Relaxed structures: SrLaAgSe3

Biaxial strain was applied to SrLaAgSe3 in the (010) plane. Positive strain is tensile. Indices refer to the conventional cell of the ordered crystal (C2/m). The atoms and the rest of the lattice relaxed, so that the only stress is the imposed one.

SrLaAgSe3 (C2/m), relaxed in HSE06 (VASP):
{"group": "C2/m", "cell": {"a": 18.823, "b": 4.248, "c": 8.72, "beta": 104.11}, "sites": [["Ag", "4i", 0.0273, 0, 0.7112], ["La", "4i", 0.1641, 0.5, 0.5905], ["Se", "2a", 0, 0, 0], ["Se", "2d", 0, 0.5, 0.5], ["Se", "4i", 0.1716, 0, 0.3509], ["Se", "4i", 0.1775, 0, 0.8358], ["Sr", "4i", 0.1275, 0.5, 0.0694]]}

SrLaAgSe3 (C2/m), -1.5% biaxial strain in the (010) plane, relaxed in HSE06 (VASP):
{"group": "C2/m", "cell": {"a": 18.537, "b": 4.292, "c": 8.589, "beta": 104.11}, "sites": [["Ag", "4i", 0.0267, 0, 0.7079], ["La", "4i", 0.1654, 0.5, 0.5942], ["Se", "2a", 0, 0, 0], ["Se", "2d", 0, 0.5, 0.5], ["Se", "4i", 0.1697, 0, 0.3525], ["Se", "4i", 0.1792, 0, 0.8392], ["Sr", "4i", 0.1277, 0.5, 0.071]]}

SrLaAgSe3 (C2/m), -1.5% biaxial strain in the (010) plane, relaxed in PBEsol (Quantum ESPRESSO):
{"group": "C2/m", "cell": {"a": 18.322, "b": 4.255, "c": 8.398, "beta": 104.08}, "sites": [["Ag", "4i", 0.0315, 0, 0.7071], ["La", "4i", 0.1659, 0.5, 0.5978], ["Se", "2a", 0, 0, 0], ["Se", "2d", 0, 0.5, 0.5], ["Se", "4i", 0.1685, 0, 0.3531], ["Se", "4i", 0.1804, 0, 0.8473], ["Sr", "4i", 0.1263, 0.5, 0.0734]]}

SrLaAgSe3 (C2/m), -1.5% biaxial strain in the (010) plane, relaxed in r2SCAN (VASP):
{"group": "C2/m", "cell": {"a": 18.53, "b": 4.3, "c": 8.581, "beta": 104.05}, "sites": [["Ag", "4i", 0.0273, 0, 0.7077], ["La", "4i", 0.1653, 0.5, 0.5946], ["Se", "2a", 0, 0, 0], ["Se", "2d", 0, 0.5, 0.5], ["Se", "4i", 0.1692, 0, 0.3523], ["Se", "4i", 0.1793, 0, 0.8403], ["Sr", "4i", 0.1277, 0.5, 0.0712]]}

SrLaAgSe3 (C2/m), -0.75% biaxial strain in the (010) plane, relaxed in HSE06 (VASP):
{"group": "C2/m", "cell": {"a": 18.679, "b": 4.27, "c": 8.654, "beta": 104.11}, "sites": [["Ag", "4i", 0.027, 0, 0.7096], ["La", "4i", 0.1647, 0.5, 0.5923], ["Se", "2a", 0, 0, 0], ["Se", "2d", 0, 0.5, 0.5], ["Se", "4i", 0.1706, 0, 0.3517], ["Se", "4i", 0.1784, 0, 0.8375], ["Sr", "4i", 0.1277, 0.5, 0.0702]]}

SrLaAgSe3 (C2/m), -0.75% biaxial strain in the (010) plane, relaxed in PBEsol (Quantum ESPRESSO):
{"group": "C2/m", "cell": {"a": 18.461, "b": 4.229, "c": 8.462, "beta": 104.08}, "sites": [["Ag", "4i", 0.0319, 0, 0.7091], ["La", "4i", 0.1652, 0.5, 0.5958], ["Se", "2a", 0, 0, 0], ["Se", "2d", 0, 0.5, 0.5], ["Se", "4i", 0.1696, 0, 0.352], ["Se", "4i", 0.1798, 0, 0.8456], ["Sr", "4i", 0.1263, 0.5, 0.0725]]}

SrLaAgSe3 (C2/m), -0.75% biaxial strain in the (010) plane, relaxed in r2SCAN (VASP):
{"group": "C2/m", "cell": {"a": 18.671, "b": 4.277, "c": 8.647, "beta": 104.05}, "sites": [["Ag", "4i", 0.0276, 0, 0.7096], ["La", "4i", 0.1647, 0.5, 0.5929], ["Se", "2a", 0, 0, 0], ["Se", "2d", 0, 0.5, 0.5], ["Se", "4i", 0.1702, 0, 0.3514], ["Se", "4i", 0.1786, 0, 0.8388], ["Sr", "4i", 0.1277, 0.5, 0.0705]]}

SrLaAgSe3 (C2/m), +0.75% biaxial strain in the (010) plane, relaxed in HSE06 (VASP):
{"group": "C2/m", "cell": {"a": 18.961, "b": 4.228, "c": 8.785, "beta": 104.11}, "sites": [["Ag", "4i", 0.0275, 0, 0.7125], ["La", "4i", 0.1636, 0.5, 0.5894], ["Se", "2a", 0, 0, 0], ["Se", "2d", 0, 0.5, 0.5], ["Se", "4i", 0.1725, 0, 0.3506], ["Se", "4i", 0.1766, 0, 0.8345], ["Sr", "4i", 0.1273, 0.5, 0.0691]]}

SrLaAgSe3 (C2/m), +0.75% biaxial strain in the (010) plane, relaxed in PBEsol (Quantum ESPRESSO):
{"group": "C2/m", "cell": {"a": 18.74, "b": 4.182, "c": 8.59, "beta": 104.08}, "sites": [["Ag", "4i", 0.0324, 0, 0.7125], ["La", "4i", 0.1638, 0.5, 0.5922], ["Se", "2a", 0, 0, 0], ["Se", "2d", 0, 0.5, 0.5], ["Se", "4i", 0.1717, 0, 0.3503], ["Se", "4i", 0.1782, 0, 0.8423], ["Sr", "4i", 0.1262, 0.5, 0.0711]]}

SrLaAgSe3 (C2/m), +0.75% biaxial strain in the (010) plane, relaxed in r2SCAN (VASP):
{"group": "C2/m", "cell": {"a": 18.953, "b": 4.233, "c": 8.777, "beta": 104.05}, "sites": [["Ag", "4i", 0.0283, 0, 0.7127], ["La", "4i", 0.1636, 0.5, 0.5901], ["Se", "2a", 0, 0, 0], ["Se", "2d", 0, 0.5, 0.5], ["Se", "4i", 0.172, 0, 0.3504], ["Se", "4i", 0.1769, 0, 0.8361], ["Sr", "4i", 0.1275, 0.5, 0.0695]]}

SrLaAgSe3 (C2/m), +1.5% biaxial strain in the (010) plane, relaxed in HSE06 (VASP):
{"group": "C2/m", "cell": {"a": 19.102, "b": 4.209, "c": 8.85, "beta": 104.11}, "sites": [["Ag", "4i", 0.0276, 0, 0.7136], ["La", "4i", 0.1631, 0.5, 0.5881], ["Se", "2a", 0, 0, 0], ["Se", "2d", 0, 0.5, 0.5], ["Se", "4i", 0.1733, 0, 0.3502], ["Se", "4i", 0.1757, 0, 0.8329], ["Sr", "4i", 0.127, 0.5, 0.0685]]}

SrLaAgSe3 (C2/m), +1.5% biaxial strain in the (010) plane, relaxed in PBEsol (Quantum ESPRESSO):
{"group": "C2/m", "cell": {"a": 18.88, "b": 4.161, "c": 8.654, "beta": 104.08}, "sites": [["Ag", "4i", 0.0326, 0, 0.7139], ["La", "4i", 0.1632, 0.5, 0.5906], ["Se", "2a", 0, 0, 0], ["Se", "2d", 0, 0.5, 0.5], ["Se", "4i", 0.1727, 0, 0.3497], ["Se", "4i", 0.1773, 0, 0.8407], ["Sr", "4i", 0.1261, 0.5, 0.0704]]}

SrLaAgSe3 (C2/m), +1.5% biaxial strain in the (010) plane, relaxed in r2SCAN (VASP):
{"group": "C2/m", "cell": {"a": 19.094, "b": 4.213, "c": 8.843, "beta": 104.05}, "sites": [["Ag", "4i", 0.0284, 0, 0.7139], ["La", "4i", 0.1631, 0.5, 0.5888], ["Se", "2a", 0, 0, 0], ["Se", "2d", 0, 0.5, 0.5], ["Se", "4i", 0.1729, 0, 0.3499], ["Se", "4i", 0.176, 0, 0.8347], ["Sr", "4i", 0.1272, 0.5, 0.0689]]}

SrLaAgSe3 (C2/m), +1.5% biaxial strain in the (010) plane, other dimensions held, relaxed in HSE06 (VASP):
{"group": "C2/m", "cell": {"a": 19.102, "b": 4.248, "c": 8.85, "beta": 104.11}, "sites": [["Ag", "4i", 0.0274, 0, 0.7124], ["La", "4i", 0.1634, 0.5, 0.5887], ["Se", "2a", 0, 0, 0], ["Se", "2d", 0, 0.5, 0.5], ["Se", "4i", 0.1732, 0, 0.3511], ["Se", "4i", 0.1755, 0, 0.8322], ["Sr", "4i", 0.1268, 0.5, 0.0687]]}

SrLaAgSe3 (C2/m), +1.5% biaxial strain in the (010) plane, other dimensions held, relaxed in PBEsol (Quantum ESPRESSO):
{"group": "C2/m", "cell": {"a": 18.88, "b": 4.205, "c": 8.654, "beta": 104.08}, "sites": [["Ag", "4i", 0.0322, 0, 0.7122], ["La", "4i", 0.1634, 0.5, 0.5907], ["Se", "2a", 0, 0, 0], ["Se", "2d", 0, 0.5, 0.5], ["Se", "4i", 0.1725, 0, 0.3504], ["Se", "4i", 0.1769, 0, 0.8394], ["Sr", "4i", 0.1259, 0.5, 0.0703]]}

SrLaAgSe3 (C2/m), +1.5% biaxial strain in the (010) plane, other dimensions held, relaxed in r2SCAN (VASP):
{"group": "C2/m", "cell": {"a": 19.094, "b": 4.254, "c": 8.843, "beta": 104.05}, "sites": [["Ag", "4i", 0.0282, 0, 0.7126], ["La", "4i", 0.1633, 0.5, 0.5888], ["Se", "2a", 0, 0, 0], ["Se", "2d", 0, 0.5, 0.5], ["Se", "4i", 0.1727, 0, 0.3505], ["Se", "4i", 0.1758, 0, 0.8336], ["Sr", "4i", 0.127, 0.5, 0.0688]]}
